Relaxed structures: Ti5MoCu2

One point defect at a time was put into Ti5MoCu2: Ti vacancy (next to 2 Cu, 4 Mo and 8 Ti); Ti vacancy (next to 4 Cu, 2 Mo and 8 Ti); Mo vacancy. The perfect cell has 32 atoms. Its lattice was held, and the atoms relaxed.

A neutral Ti vacancy (next to 2 Cu, 4 Mo and 8 Ti) in Ti5MoCu2 (I4/mmm), 32-atom cell, relaxed in r2SCAN:
{"group": "I4/mmm", "cell": {"a": 6.308, "c": 24.582}, "sites": [["Cu", "4e", 0, 0, 0.1267], ["Cu", "4e", 0, 0, 0.3811], ["Cu", "8g", 0, 0.5, 0.1242], ["Mo", "4c", 0, 0.5, 0], ["Mo", "4e", 0, 0, 0.2502], ["Ti", "2b", 0, 0, 0.5], ["Ti", "4d", 0, 0.5, 0.25], ["Ti", "16m", 0.2392, 0.2392, 0.06], ["Ti", "16m", 0.2488, 0.2488, 0.3145]]}

A neutral Ti vacancy (next to 2 Cu, 4 Mo and 8 Ti) in Ti5MoCu2 (I4/mmm), 32-atom cell, relaxed in PBEsol:
{"group": "I4/mmm", "cell": {"a": 6.286, "c": 24.096}, "sites": [["Cu", "4e", 0, 0, 0.127], ["Cu", "4e", 0, 0, 0.3807], ["Cu", "8g", 0, 0.5, 0.1244], ["Mo", "4c", 0, 0.5, 0], ["Mo", "4e", 0, 0, 0.2502], ["Ti", "2b", 0, 0, 0.5], ["Ti", "4d", 0, 0.5, 0.25], ["Ti", "16m", 0.2388, 0.2388, 0.0599], ["Ti", "16m", 0.2483, 0.2483, 0.3138]]}

A neutral Ti vacancy (next to 4 Cu, 2 Mo and 8 Ti) in Ti5MoCu2 (I4/mmm), 32-atom cell, relaxed in r2SCAN:
31
Lattice="-4.4604 -4.4604 0 4.4604 -4.4604 0 0 -4.4604 12.291" pbc="T T T"
Ti 0 -3.965 0.359
Ti 0 -0.496 0.359
Ti 0 -6.691 1.528
Ti -2.23 -4.46 1.569
Ti 2.23 -4.46 1.569
Cu -2.551 -6.691 2.896
Cu 2.551 -6.691 2.896
Cu 0 -9.102 3.016
Cu 0 -4.279 3.016
Ti 0 -6.691 4.434
Ti -2.23 -4.46 4.515
Ti 2.23 -4.46 4.515
Ti 0 -2.23 4.571
Mo 0 -8.917 6.107
Ti -2.187 -6.691 6.114
Ti 2.187 -6.691 6.114
Mo 0 -4.465 6.107
Ti 0 -11.151 7.663
Ti -2.23 -8.921 7.712
Ti 2.23 -8.921 7.712
Ti 0 -6.691 7.725
Cu -2.34 -6.691 9.226
Cu 2.34 -6.691 9.226
Cu 0 -9.029 9.273
Cu 0 -4.352 9.273
Ti 0 -6.691 10.592
Ti -2.23 -8.921 10.819
Ti 2.23 -8.921 10.819
Ti 0 -11.151 10.89
Mo -2.201 -11.151 12.249
Mo 2.201 -11.151 12.249

A neutral Ti vacancy (next to 4 Cu, 2 Mo and 8 Ti) in Ti5MoCu2 (I4/mmm), 32-atom cell, relaxed in PBEsol:
31
Lattice="-4.4451 -4.4451 0 4.4451 -4.4451 0 0 -4.4451 12.0481" pbc="T T T"
Ti 0 -3.973 0.338
Ti 0 -0.472 0.338
Ti 0 -6.668 1.507
Ti -2.223 -4.445 1.531
Ti 2.223 -4.445 1.531
Cu -2.541 -6.668 2.844
Cu 2.541 -6.668 2.844
Cu 0 -9.061 2.974
Cu 0 -4.274 2.974
Ti 0 -6.668 4.375
Ti -2.223 -4.445 4.455
Ti 2.223 -4.445 4.455
Ti 0 -2.223 4.503
Mo 0 -8.884 6.004
Ti -2.199 -6.668 5.985
Ti 2.199 -6.668 5.985
Mo 0 -4.451 6.004
Ti 0 -11.113 7.508
Ti -2.223 -8.89 7.539
Ti 2.223 -8.89 7.539
Ti 0 -6.668 7.544
Cu -2.317 -6.668 9.033
Cu 2.317 -6.668 9.033
Cu 0 -8.979 9.084
Cu 0 -4.356 9.084
Ti 0 -6.668 10.387
Ti -2.223 -8.89 10.598
Ti 2.223 -8.89 10.598
Ti 0 -11.113 10.663
Mo -2.18 -11.113 12
Mo 2.18 -11.113 12

A neutral Mo vacancy in Ti5MoCu2 (I4/mmm), 32-atom cell, relaxed in r2SCAN:
{"group": "I4/mmm", "cell": {"a": 6.308, "c": 24.582}, "sites": [["Cu", "4e", 0, 0, 0.1224], ["Cu", "4e", 0, 0, 0.3709], ["Cu", "8g", 0, 0.5, 0.1229], ["Mo", "2a", 0, 0, 0], ["Mo", "4d", 0, 0.5, 0.25], ["Ti", "4c", 0, 0.5, 0], ["Ti", "4e", 0, 0, 0.2504], ["Ti", "16m", 0.2399, 0.2399, 0.4394], ["Ti", "16m", 0.2486, 0.2486, 0.1859]]}

A neutral Mo vacancy in Ti5MoCu2 (I4/mmm), 32-atom cell, relaxed in PBEsol:
{"group": "I4/mmm", "cell": {"a": 6.286, "c": 24.096}, "sites": [["Cu", "4e", 0, 0, 0.1222], ["Cu", "4e", 0, 0, 0.3714], ["Cu", "8g", 0, 0.5, 0.1231], ["Mo", "2a", 0, 0, 0], ["Mo", "4d", 0, 0.5, 0.25], ["Ti", "4c", 0, 0.5, 0], ["Ti", "4e", 0, 0, 0.2505], ["Ti", "16m", 0.2399, 0.2399, 0.4398], ["Ti", "16m", 0.248, 0.248, 0.1864]]}
